Relaxed structures: Zr2Se3Te

Sheets with different numbers of (100) layers were taken from layered Zr2Se3Te, stacked as in the bulk. Indices refer to the conventional cell of the ordered crystal (C2/m). On the hexagonal axes of the simpler crystal in which Se and Te aren't told apart, (100) is of the type {0001}. Each sheet stands free in vacuum, and its atoms and in-plane lattice relaxed.

Zr2Se3Te (C2/m), relaxed in rVV10 (our DFT code):
{"group": "C2/m", "cell": {"a": 14.435, "b": 3.868, "c": 13.398, "beta": 117.81}, "sites": [["Se", "4i", 0.1248, 0, 0.228], ["Se", "4i", 0.1252, 0.5, 0.9789], ["Se", "4i", 0.127, 0.5, 0.4817], ["Te", "4i", 0.1062, 0, 0.7187], ["Zr", "4i", 0.2445, 0, 0.1205], ["Zr", "4i", 0.2464, 0.5, 0.3755]]}

A sheet of Zr2Se3Te (C2/m), 1 layer, relaxed in HSE06+D3 (VASP):
12
Lattice="3.8421 0 0 0 13.2458 0 0 0 16.6732" pbc="T T F"
Te 0 8.816 6.438
Se 1.921 5.473 6.772
Se 1.921 12.198 6.826
Se 0 2.196 6.865
Zr 0 6.583 8.302
Zr 1.921 9.942 8.313
Zr 1.921 3.335 8.371
Zr 0 13.222 8.36
Se 1.921 7.722 9.808
Se 0 10.965 9.847
Se 0 4.445 9.901
Te 1.921 1.101 10.235

A sheet of Zr2Se3Te (C2/m), 1 layer, relaxed in rVV10 (our DFT code):
12
Lattice="3.8645 0 0 0 13.3956 0 0 0 16.6732" pbc="T T F"
Te 0 8.911 6.408
Se 1.932 5.543 6.737
Se 0 2.219 6.819
Se 1.932 12.323 6.786
Zr 0 6.652 8.317
Zr 1.932 10.054 8.335
Zr 0 13.371 8.338
Zr 1.932 3.378 8.357
Se 0 4.487 9.936
Se 1.932 7.811 9.854
Se 0 11.102 9.888
Te 1.932 1.119 10.266

A sheet of Zr2Se3Te (C2/m), 1 layer, relaxed in r2SCAN+D3(BJ) (our DFT code):
12
Lattice="3.8487 0 0 0 13.3022 0 0 0 16.6732" pbc="T T F"
Te 0 8.852 6.426
Se 1.924 5.49 6.769
Se 1.924 12.253 6.827
Se 0 2.203 6.871
Zr 0 6.61 8.297
Zr 1.924 9.986 8.31
Zr 1.924 3.35 8.376
Zr 0 13.276 8.364
Se 1.924 7.757 9.802
Se 0 11.009 9.846
Se 0 4.47 9.904
Te 1.924 1.108 10.247

A sheet of Zr2Se3Te (C2/m), 2 layers, relaxed in HSE06+D3 (VASP):
24
Lattice="3.8385 0 0 0 13.2345 0 0 0 23.0572" pbc="T T F"
Te 0 8.802 6.383
Se 0 2.169 6.742
Se 1.919 5.474 6.682
Se 1.919 12.149 6.737
Zr 1.919 3.313 8.244
Zr 0 6.562 8.229
Zr 1.919 9.918 8.266
Zr 0 13.192 8.257
Se 1.919 7.692 9.748
Se 0 4.403 9.79
Se 0 10.959 9.788
Te 1.919 1.094 10.113
Te 1.919 5.49 12.944
Se 0 2.181 13.267
Se 0 8.859 13.27
Se 1.919 12.126 13.309
Zr 0 0.022 14.829
Zr 1.919 3.27 14.813
Zr 0 6.626 14.8
Zr 1.919 9.9 14.791
Se 0 4.415 16.315
Se 1.919 7.669 16.32
Se 1.919 1.109 16.376
Te 0 11.016 16.675

A sheet of Zr2Se3Te (C2/m), 2 layers, relaxed in rVV10 (our DFT code):
24
Lattice="3.8632 0 0 0 13.3918 0 0 0 23.0572" pbc="T T F"
Te 0 8.914 6.442
Se 0 2.19 6.744
Se 1.932 5.565 6.714
Se 1.932 12.271 6.769
Zr 1.932 3.364 8.271
Zr 0 6.642 8.319
Zr 0 13.352 8.297
Zr 1.932 10.044 8.383
Se 0 4.439 9.88
Se 1.932 7.787 9.883
Se 0 11.118 9.923
Te 1.932 1.123 10.193
Te 1.932 5.539 12.864
Se 0 8.936 13.135
Se 0 2.223 13.177
Se 1.932 12.267 13.174
Zr 0 0.02 14.738
Zr 1.932 10.01 14.674
Zr 1.932 3.298 14.786
Zr 0 6.701 14.76
Se 1.932 1.097 16.344
Se 0 4.472 16.313
Se 1.932 7.783 16.289
Te 0 11.14 16.615

A sheet of Zr2Se3Te (C2/m), 2 layers, relaxed in r2SCAN+D3(BJ) (our DFT code):
24
Lattice="3.8445 0 0 0 13.291 0 0 0 23.0572" pbc="T T F"
Te 0 8.844 6.463
Se 0 2.174 6.799
Se 1.922 5.508 6.751
Se 1.922 12.193 6.808
Zr 1.922 3.331 8.297
Zr 0 6.594 8.307
Zr 0 13.249 8.321
Zr 1.922 9.967 8.357
Se 1.922 7.728 9.833
Se 0 4.416 9.852
Se 0 11.018 9.877
Te 1.922 1.108 10.175
Te 1.922 5.504 12.882
Se 0 2.196 13.205
Se 0 8.884 13.181
Se 1.922 12.175 13.224
Zr 0 0.018 14.75
Zr 0 6.653 14.736
Zr 1.922 9.936 14.7
Zr 1.922 3.281 14.761
Se 1.922 7.71 16.249
Se 1.922 1.104 16.306
Se 0 4.438 16.258
Te 0 11.059 16.594
